Y2AsPSe8 (C2)

This crystal was derived from AuPSe4 (P-1) by replacing 50% of the P by As in an ordered pattern, then replacing Au by Sc, then replacing Sc by Y.

Method
Our DFT code relaxed the cell in rVV10, with our DFT code's soft PAW datasets, plane waves to 420 eV, Gaussian smearing of 0.02 eV. A copy was also relaxed with the hybrid HSE06+D3(BJ) (our DFT code).

Computing times, on virtual CPUs of a shared AMD EPYC server
Method | k-points | One run
rVV10 (our DFT code) | 4×3×4 | 70 s on 1 CPU
r2SCAN+D3(BJ) (our DFT code) | 4×3×4 | 73 s on 1 CPU
PBE0 (VASP) | 2×2×2 | not given
HSE06+D3(BJ) (our DFT code) | 3×2×3 | 1.7 min on 2 CPUs
HSE06+D3(BJ) (VASP) | 2×2×2 | not given
One run is the wall time to compute the 12-atom cell from scratch, at fixed geometry with those k-points, plus any analysis of its bands, orbitals and charges, which differs between methods. Semilocal runs correct the energies, forces and stresses of HSE06+D3(BJ) (our DFT code) for a coarse k-mesh, and a single run's time leaves them out.

An atom moved by 1.1 Å as the cell relaxed, so its bonds may not be those that it was built with. The cell's proportions changed by 30% as it relaxed. A machine-learned potential finds that this structure, once disturbed, distorts and gains at least 10 meV per atom. The formation energy's elemental references include orthorhombic P. HSE06+D3(BJ) (our DFT code): In tests on layered crystals, this functional made a layer's own lattice about 1% too small, and put the layers about 3% too close. The HSE06+D3(BJ) k-mesh is coarse, which can put its gap about 0.05 eV off. The geometry comes from the rVV10 functional, which tends to make lattice constants too large, by up to about 3%.

Structure
Monoclinic, C2 (No. 5), with a = 9.654 Å, b = 7.205 Å, c = 9.391 Å, β = 96.9°
As 2b (0, 0.408, 1/2)
P 2a (0, 0.563, 0)
Se 4c (0.304, 0.902, 0.017), 4c (0.256, 0.041, 0.430), 4c (0.008, 0.193, 0.298), 4c (0.051, 0.731, 0.205)
Y 4c (0.280, 0.396, 0.282)

Properties
Property | Method and value
Band gap (eV) | rVV10 gives 0.65, HSE06+D3(BJ) gives 1.41
Formation energy (eV/atom) | rVV10 gives −0.698, HSE06+D3(BJ) gives −0.860
Volume per atom (Å³) | rVV10 gives 27.02, HSE06+D3(BJ) gives 25.04
Bulk modulus (GPa) | rVV10 gives 34

In rVV10 the gap is indirect; the valence edge is mainly Se p; the conduction edge is mainly Se p. PBE0 typically makes a semiconductor's gap 0.5 eV too wide. The hybrid PBE0 in the program VASP disagrees on the band gap, giving 1.89 eV. Local-orbital LDA in the program CP2K has no result, as its relaxation didn't settle in 14 steps.

Stability
At 0 K, rVV10 finds no imaginary vibration at the zone centre.